Crystal record: Nb2W2S5Se3 (Pm)

The starting structure is that of WS2 (P6_3/mmc), with 3/8 of the S replaced by Se and 1/2 of the W replaced by Nb in one ordered arrangement.

Method
We optimised the atoms and lattice with plane-wave r2SCAN+D3(BJ) in VASP, keeping the symmetry. For comparison we relaxed it with PBE+D3(BJ) (VASP).

Computing times, on virtual CPUs of a shared server
Method | k-points | One run
r2SCAN+D3(BJ) (VASP) | 5×9×3 | not given
r2SCAN+D3(BJ) (GPAW) | 5×9×3 | 9.2 min on 8 CPUs
PBE+D3(BJ) (VASP) | 5×9×3 | not given
MS2 (GPAW) | 5×9×3 | 11 min on 8 CPUs
One run is the wall time to compute the 12-atom cell from scratch, at fixed geometry with those k-points, plus any analysis of its bands, orbitals and charges, which differs between methods.

The density of states is a broadened average over interpolated bands, and can be 20% or more from the value at the Fermi level itself. The formation energy's elemental references include the S8 molecule. A review of the runs doubts the density of states, as the average over energy may be far from the value at the Fermi level itself, and can even change the other way.

Structure
The crystal is monoclinic (Pm). Its primitive cell in POSCAR format:
Nb2W2S5Se3
1.0
5.6968 0 0.019
0 3.2949 0
0.0453 0 12.6133
S Se Nb W
5 3 2 2
Direct
0.1603 0.5 0.8718
0.837 0.5 0.3722
0.6614 0 0.6284
0.3404 0 0.1333
0.3374 0 0.3749
0.1646 0.5 0.6092
0.8419 0.5 0.1206
0.6581 0 0.885
0.8332 0.5 0.7481
0.3207 0 0.7489
0.1759 0.5 0.254
0.6691 0 0.2535

Properties
Formation energy (eV/atom): r2SCAN+D3(BJ) gives −0.981, PBE+D3(BJ) gives −0.906
Volume per atom (Å³): r2SCAN+D3(BJ) gives 19.73, PBE+D3(BJ) gives 19.02
Density of states within 0.4 eV of E_F (states/eV per atom): r2SCAN+D3(BJ) gives 0.34, PBE+D3(BJ) gives 0.37

It has no band gap in r2SCAN+D3(BJ), and the states at the Fermi level are mainly Nb d. The tight-binding model GFN1-xTB disagrees on the volume per atom, giving 17.24 Å³.